Relaxed structures: Ba2SrCa7Mg2

In Ba2SrCa7Mg2, every Mg atom was replaced by Zn or Cd. Each began in the structure of Ba2SrCa7Mg2, and the atoms and the lattice relaxed within its symmetry.

Ba2SrCa7Mg2 (I4mm), relaxed in BEEF-vdW (VASP):
{"group": "I4mm", "cell": {"a": 5.879, "c": 30.219}, "sites": [["Ba", "2a", 0, 0, 0.4981], ["Ba", "2a", 0, 0, 0.9973], ["Ca", "2a", 0, 0, 0.3147], ["Ca", "2a", 0, 0, 0.6886], ["Ca", "2a", 0, 0, 0.8138], ["Ca", "4b", 0, 0.5, 0.0982], ["Ca", "4b", 0, 0.5, 0.3976], ["Mg", "4b", 0, 0.5, 0.2543], ["Sr", "2a", 0, 0, 0.1873]]}

Ba2SrCa7Mg2 (I4mm), relaxed in r2SCAN+SOC (our DFT code):
{"group": "I4mm", "cell": {"a": 5.871, "c": 30.526}, "sites": [["Ba", "2a", 0, 0, 0.4982], ["Ba", "2a", 0, 0, 0.9971], ["Ca", "2a", 0, 0, 0.3141], ["Ca", "2a", 0, 0, 0.6894], ["Ca", "2a", 0, 0, 0.813], ["Ca", "4b", 0, 0.5, 0.0991], ["Ca", "4b", 0, 0.5, 0.3965], ["Mg", "4b", 0, 0.5, 0.2545], ["Sr", "2a", 0, 0, 0.1879]]}

Ba2SrCa7Mg2 (I4mm), relaxed in HSEsol+SOC (our DFT code):
{"group": "I4mm", "cell": {"a": 5.862, "c": 30.029}, "sites": [["Ba", "2a", 0, 0, 0.4986], ["Ba", "2a", 0, 0, 0.9971], ["Ca", "2a", 0, 0, 0.3147], ["Ca", "2a", 0, 0, 0.6886], ["Ca", "2a", 0, 0, 0.8136], ["Ca", "4b", 0, 0.5, 0.0984], ["Ca", "4b", 0, 0.5, 0.3975], ["Mg", "4b", 0, 0.5, 0.2541], ["Sr", "2a", 0, 0, 0.1874]]}

Ba2SrCa7Mg2 (I4mm), relaxed in HSE06 (our DFT code):
{"group": "I4mm", "cell": {"a": 5.929, "c": 30.402}, "sites": [["Ba", "2a", 0, 0, 0.4984], ["Ba", "2a", 0, 0, 0.997], ["Ca", "2a", 0, 0, 0.3145], ["Ca", "2a", 0, 0, 0.6889], ["Ca", "2a", 0, 0, 0.8133], ["Ca", "4b", 0, 0.5, 0.0988], ["Ca", "4b", 0, 0.5, 0.397], ["Mg", "4b", 0, 0.5, 0.2543], ["Sr", "2a", 0, 0, 0.1877]]}

Ba2SrCa7Zn2 (I4mm), relaxed in PBEsol (our DFT code):
{"group": "I4mm", "cell": {"a": 5.462, "c": 30.532}, "sites": [["Ba", "2a", 0, 0, 0.4983], ["Ba", "2a", 0, 0, 0.9976], ["Ca", "2a", 0, 0, 0.307], ["Ca", "2a", 0, 0, 0.696], ["Ca", "2a", 0, 0, 0.8066], ["Ca", "4b", 0, 0.5, 0.1004], ["Ca", "4b", 0, 0.5, 0.3957], ["Sr", "2a", 0, 0, 0.194], ["Zn", "4b", 0, 0.5, 0.2542]]}

Ba2SrCa7Zn2 (I4mm), relaxed in BEEF-vdW (VASP):
{"group": "I4mm", "cell": {"a": 5.616, "c": 31.247}, "sites": [["Ba", "2a", 0, 0, 0.4985], ["Ba", "2a", 0, 0, 0.998], ["Ca", "2a", 0, 0, 0.3081], ["Ca", "2a", 0, 0, 0.6946], ["Ca", "2a", 0, 0, 0.8073], ["Ca", "4b", 0, 0.5, 0.1005], ["Ca", "4b", 0, 0.5, 0.3961], ["Sr", "2a", 0, 0, 0.1932], ["Zn", "4b", 0, 0.5, 0.2536]]}

Ba2SrCa7Zn2 (I4mm), relaxed in HSE06 (our DFT code):
{"group": "I4mm", "cell": {"a": 5.667, "c": 31.21}, "sites": [["Ba", "2a", 0, 0, 0.4988], ["Ba", "2a", 0, 0, 0.997], ["Ca", "2a", 0, 0, 0.3079], ["Ca", "2a", 0, 0, 0.6951], ["Ca", "2a", 0, 0, 0.807], ["Ca", "4b", 0, 0.5, 0.101], ["Ca", "4b", 0, 0.5, 0.3949], ["Sr", "2a", 0, 0, 0.1938], ["Zn", "4b", 0, 0.5, 0.2542]]}

Ba2SrCa7Cd2 (I4mm), relaxed in PBEsol (our DFT code):
{"group": "I4mm", "cell": {"a": 5.627, "c": 29.968}, "sites": [["Ba", "2a", 0, 0, 0.4982], ["Ba", "2a", 0, 0, 0.9974], ["Ca", "2a", 0, 0, 0.3105], ["Ca", "2a", 0, 0, 0.6928], ["Ca", "2a", 0, 0, 0.8099], ["Ca", "4b", 0, 0.5, 0.0991], ["Ca", "4b", 0, 0.5, 0.3967], ["Cd", "4b", 0, 0.5, 0.2545], ["Sr", "2a", 0, 0, 0.1907]]}

Ba2SrCa7Cd2 (I4mm), relaxed in BEEF-vdW (VASP):
{"group": "I4mm", "cell": {"a": 5.783, "c": 30.629}, "sites": [["Ba", "2a", 0, 0, 0.4982], ["Ba", "2a", 0, 0, 0.9975], ["Ca", "2a", 0, 0, 0.3119], ["Ca", "2a", 0, 0, 0.6912], ["Ca", "2a", 0, 0, 0.811], ["Ca", "4b", 0, 0.5, 0.0989], ["Ca", "4b", 0, 0.5, 0.3971], ["Cd", "4b", 0, 0.5, 0.2542], ["Sr", "2a", 0, 0, 0.1898]]}

Ba2SrCa7Cd2 (I4mm), relaxed in r2SCAN+SOC (our DFT code):
{"group": "I4mm", "cell": {"a": 5.707, "c": 31.095}, "sites": [["Ba", "2a", 0, 0, 0.4982], ["Ba", "2a", 0, 0, 0.9972], ["Ca", "2a", 0, 0, 0.3096], ["Ca", "2a", 0, 0, 0.6939], ["Ca", "2a", 0, 0, 0.8087], ["Ca", "4b", 0, 0.5, 0.1003], ["Ca", "4b", 0, 0.5, 0.3954], ["Cd", "4b", 0, 0.5, 0.2545], ["Sr", "2a", 0, 0, 0.192]]}

Ba2SrCa7Cd2 (I4mm), relaxed in HSEsol+SOC (our DFT code):
{"group": "I4mm", "cell": {"a": 5.714, "c": 30.392}, "sites": [["Ba", "2a", 0, 0, 0.4987], ["Ba", "2a", 0, 0, 0.997], ["Ca", "2a", 0, 0, 0.3104], ["Ca", "2a", 0, 0, 0.6928], ["Ca", "2a", 0, 0, 0.8096], ["Ca", "4b", 0, 0.5, 0.0997], ["Ca", "4b", 0, 0.5, 0.3961], ["Cd", "4b", 0, 0.5, 0.2543], ["Sr", "2a", 0, 0, 0.1912]]}

Ba2SrCa7Cd2 (I4mm), relaxed in HSE06 (our DFT code):
{"group": "I4mm", "cell": {"a": 5.81, "c": 30.68}, "sites": [["Ba", "2a", 0, 0, 0.4985], ["Ba", "2a", 0, 0, 0.9969], ["Ca", "2a", 0, 0, 0.311], ["Ca", "2a", 0, 0, 0.6924], ["Ca", "2a", 0, 0, 0.81], ["Ca", "4b", 0, 0.5, 0.0998], ["Ca", "4b", 0, 0.5, 0.3958], ["Cd", "4b", 0, 0.5, 0.2545], ["Sr", "2a", 0, 0, 0.1909]]}

Ba2SrCa7Zn2 (I4mm), held on the lattice of Ba2SrCa7Mg2, relaxed in r2SCAN (our DFT code):
{"group": "I4mm", "cell": {"a": 5.873, "c": 30.495}, "sites": [["Ba", "2a", 0, 0, 0.4974], ["Ba", "2a", 0, 0, 0.9964], ["Ca", "2a", 0, 0, 0.3087], ["Ca", "2a", 0, 0, 0.6948], ["Ca", "2a", 0, 0, 0.8069], ["Ca", "4b", 0, 0.5, 0.1014], ["Ca", "4b", 0, 0.5, 0.3928], ["Sr", "2a", 0, 0, 0.1945], ["Zn", "4b", 0, 0.5, 0.2565]]}

Ba2SrCa7Zn2 (I4mm), held on the lattice of Ba2SrCa7Mg2, relaxed in PBEsol (our DFT code):
{"group": "I4mm", "cell": {"a": 5.789, "c": 29.398}, "sites": [["Ba", "2a", 0, 0, 0.4972], ["Ba", "2a", 0, 0, 0.9965], ["Ca", "2a", 0, 0, 0.3097], ["Ca", "2a", 0, 0, 0.6937], ["Ca", "2a", 0, 0, 0.8082], ["Ca", "4b", 0, 0.5, 0.1001], ["Ca", "4b", 0, 0.5, 0.3941], ["Sr", "2a", 0, 0, 0.1932], ["Zn", "4b", 0, 0.5, 0.2565]]}

Ba2SrCa7Zn2 (I4mm), held on the lattice of Ba2SrCa7Mg2, relaxed in BEEF-vdW (VASP):
{"group": "I4mm", "cell": {"a": 5.88, "c": 30.215}, "sites": [["Ba", "2a", 0, 0, 0.4976], ["Ba", "2a", 0, 0, 0.997], ["Ca", "2a", 0, 0, 0.3104], ["Ca", "2a", 0, 0, 0.6926], ["Ca", "2a", 0, 0, 0.8086], ["Ca", "4b", 0, 0.5, 0.1], ["Ca", "4b", 0, 0.5, 0.395], ["Sr", "2a", 0, 0, 0.1926], ["Zn", "4b", 0, 0.5, 0.2555]]}

Ba2SrCa7Zn2 (I4mm), held on the lattice of Ba2SrCa7Mg2, relaxed in HSE06 (our DFT code):
{"group": "I4mm", "cell": {"a": 5.929, "c": 30.422}, "sites": [["Ba", "2a", 0, 0, 0.4977], ["Ba", "2a", 0, 0, 0.9964], ["Ca", "2a", 0, 0, 0.3101], ["Ca", "2a", 0, 0, 0.6933], ["Ca", "2a", 0, 0, 0.8082], ["Ca", "4b", 0, 0.5, 0.1006], ["Ca", "4b", 0, 0.5, 0.394], ["Sr", "2a", 0, 0, 0.1932], ["Zn", "4b", 0, 0.5, 0.2559]]}
